Relaxed structures: Ba2FeNbO6

The Fe and Nb atoms of Ba2FeNbO6 were arranged in different patterns on the sites that they share. All patterns used one cell of 20 atoms with 4 of these sites, and the atoms and the lattice relaxed.

Ba2FeNbO6 (P4/mmm), P4/mmm order with 33% unlike pairs, spin-polarized, not the ground state, relaxed in r2SCAN (VASP):
{"group": "P4/mmm", "cell": {"a": 4.034, "c": 8.262}, "sites": [["Ba", "2g", 0, 0, 0.2289], ["Fe", "1c", 0.5, 0.5, 0], ["Nb", "1d", 0.5, 0.5, 0.5], ["O", "2e", 0, 0.5, 0.5], ["O", "2f", 0, 0.5, 0], ["O", "2h", 0.5, 0.5, 0.263]]}

Ba2FeNbO6 (P4/mmm), P4/mmm order with 33% unlike pairs, spin-polarized, not the ground state, relaxed in WC (SIESTA):
{"group": "P4/mmm", "cell": {"a": 4.007, "c": 8.236}, "sites": [["Ba", "2g", 0, 0, 0.23], ["Fe", "1c", 0.5, 0.5, 0], ["Nb", "1d", 0.5, 0.5, 0.5], ["O", "2e", 0, 0.5, 0.5], ["O", "2f", 0, 0.5, 0], ["O", "2h", 0.5, 0.5, 0.261]]}

Ba2FeNbO6 (I4/mmm), spin-polarized, relaxed in r2SCAN (VASP):
{"group": "I4/mmm", "cell": {"a": 5.738, "c": 8.113}, "sites": [["Ba", "4d", 0, 0.5, 0.25], ["Fe", "2a", 0, 0, 0], ["Nb", "2b", 0, 0, 0.5], ["O", "4e", 0, 0, 0.2534], ["O", "8h", 0.2467, 0.2467, 0.5]]}

Ba2FeNbO6 (started in I4/mmm), spin-polarized, relaxed in WC (SIESTA):
{"group": "Fm-3m", "cell": {"a": 8.093}, "sites": [["Ba", "8c", 0.25, 0.25, 0.25], ["Fe", "4a", 0, 0, 0], ["Nb", "4b", 0, 0, 0.5], ["O", "24e", 0, 0, 0.2528]]}

Ba2FeNbO6 (P4/mmm), P4/mmm order with 67% unlike pairs, spin-polarized, relaxed in r2SCAN (VASP):
{"group": "P4/mmm", "cell": {"a": 5.758, "c": 4.056}, "sites": [["Ba", "2e", 0, 0.5, 0.5], ["Fe", "1c", 0.5, 0.5, 0], ["Nb", "1a", 0, 0, 0], ["O", "1b", 0, 0, 0.5], ["O", "1d", 0.5, 0.5, 0.5], ["O", "4j", 0.2427, 0.2427, 0]]}

Ba2FeNbO6 (P4/mmm), P4/mmm order with 67% unlike pairs, spin-polarized, relaxed in WC (SIESTA):
{"group": "P4/mmm", "cell": {"a": 5.732, "c": 4.022}, "sites": [["Ba", "2e", 0, 0.5, 0.5], ["Fe", "1c", 0.5, 0.5, 0], ["Nb", "1a", 0, 0, 0], ["O", "1b", 0, 0, 0.5], ["O", "1d", 0.5, 0.5, 0.5], ["O", "4j", 0.2445, 0.2445, 0]]}
